Crystal record: Ta4NbMo7 (I4/mmm)

Ta4NbMo7 was derived from TaMo2 (P4/mmm) by replacing 12.5% of the Mo by Nb in an ordered pattern.

The geometry is from r2SCAN (our DFT code, 500 eV cutoff) under symmetry constraints. Values from PBEsol (our DFT code), the machine-learned potential SevenNet-0 and BEEF-vdW (VASP) follow a separate relaxation.

Computing times, on virtual CPUs of a shared AMD EPYC server
Method | k-points | One run
r2SCAN (our DFT code) | 7×7×7 | 1.7 min on 1 CPU
PBEsol (our DFT code) | 7×7×7 | 61 s on 1 CPU
BEEF-vdW (VASP) | 7×7×7 | not given
SevenNet-0 | n/a | under 1 s on 1 CPU
One run is the wall time to compute the 12-atom cell from scratch, at fixed geometry with those k-points, plus any analysis of its bands, orbitals and charges, which differs between methods.

BEEF-vdW is a GGA with nonlocal correlation for dispersion forces, fitted with surface chemistry in mind. The density of states is a broadened average over interpolated bands, and can be 20% or more from the value at the Fermi level itself.

data_Ta4NbMo7
_symmetry_space_group_name_H-M 'I4/mmm'
_symmetry_Int_Tables_number 139
_cell_length_a 4.53
_cell_length_b 4.53
_cell_length_c 19.245
_cell_angle_alpha 90
_cell_angle_beta 90
_cell_angle_gamma 90
loop_
_atom_site_label
_atom_site_fract_x
_atom_site_fract_y
_atom_site_fract_z
Nb1 0 0 0
Mo1 0 0 0.5
Mo2 0 0.5 0.25
Mo3 0 0.5 0.0819
Ta1 0 0 0.1661
Ta2 0 0 0.3332

At 0 K, r2SCAN finds no imaginary vibration at the zone centre.

Formation energy (eV/atom): r2SCAN gives −0.176, PBEsol gives −0.170, SevenNet-0 gives −0.248, BEEF-vdW gives −0.169
Volume per atom (Å³): r2SCAN gives 16.46, PBEsol gives 16.14, SevenNet-0 gives 16.80, BEEF-vdW gives 16.73
Bulk modulus (GPa): PBEsol gives 251, SevenNet-0 gives 228
Density of states within 0.4 eV of E_F (states/eV per atom): r2SCAN gives 0.61, PBEsol gives 0.61, BEEF-vdW gives 0.66
Shear modulus (GPa): PBEsol gives 102, SevenNet-0 gives 37
Debye temperature from elasticity (K): PBEsol gives 373, SevenNet-0 gives 228

It has no band gap in r2SCAN.